Relaxed structures: BiInI2Br4

Sheets with different numbers of (001) layers were taken from layered BiInI2Br4, stacked as in the bulk. Indices refer to the conventional cell of the ordered crystal (P1). Each sheet stands free in vacuum, and its atoms and in-plane lattice relaxed.

BiInI2Br4 (P1), relaxed in rVV10:
8
Lattice="3.5113 1.9201 6.4141 -3.6971 1.9517 6.5021 -0.0659 -4.249 6.5733" pbc="T T T"
In -0.083 -0.132 6.501
Br 2.202 -0.12 8.065
Br -1.188 -2.071 8.172
I -1.251 1.905 8.281
I -2.718 -0.279 11.248
Br 1.186 1.84 11.305
Br 0.972 -2.434 11.417
Bi -0.127 -0.217 12.969

A sheet of BiInI2Br4 (P1), 1 layer, relaxed in rVV10:
8
Lattice="7.1595 -0.0438 0 -3.5944 6.2526 0 0 0 16.5851" pbc="T T F"
I 2.459 4.069 6.469
Br 2.462 0.08 6.719
Br 5.823 2.014 6.698
In 3.574 2.055 8.309
Bi -0.037 4.138 8.309
Br 1.308 2.087 9.898
Br 4.671 4.019 9.92
I 4.754 0.077 10.148

A sheet of BiInI2Br4 (P1), 2 layers, relaxed in rVV10:
16
Lattice="7.1416 -0.0252 0 -3.5691 6.2528 0 0 0 23.0814" pbc="T T F"
I 2.465 4.054 6.451
Br 2.468 0.068 6.721
Br 5.847 2.045 6.661
In 3.603 2.049 8.289
Bi -0.01 4.127 8.311
Br 1.335 2.071 9.901
Br 4.666 4.015 9.917
I 4.853 0.079 10.077
I -1.434 6.199 13.009
Br 5.72 2.171 13.207
Br 1.944 4.104 13.215
In -0.326 4.158 14.822
Bi 3.208 6.213 14.824
Br 4.536 4.154 16.405
Br 0.752 6.125 16.438
I 0.837 2.177 16.663

A sheet of BiInI2Br4 (P1), 3 layers, relaxed in rVV10:
24
Lattice="7.1371 -0.017 0 -3.5597 6.2461 0 0 0 29.5778" pbc="T T F"
I 2.465 4.045 6.402
Br 5.847 2.039 6.614
Br 2.463 0.064 6.671
In 3.602 2.042 8.241
Bi -0.01 4.116 8.263
Br 1.336 2.066 9.859
Br 4.669 4.004 9.876
I 4.842 0.072 10.033
I -1.417 6.165 12.988
Br 5.746 2.153 13.203
Br 1.985 4.116 13.177
In -0.279 4.14 14.802
Bi 3.243 6.194 14.826
Br 4.578 4.135 16.41
Br 0.772 6.104 16.436
I 0.956 2.168 16.596
I 5.39 2.01 19.547
Br 1.845 4.261 19.748
Br -1.927 6.192 19.755
Bi 2.897 2.05 21.369
In 2.944 6.221 21.366
Br 4.226 -0.005 22.952
Br 0.443 1.959 22.985
I 4.104 4.24 23.207
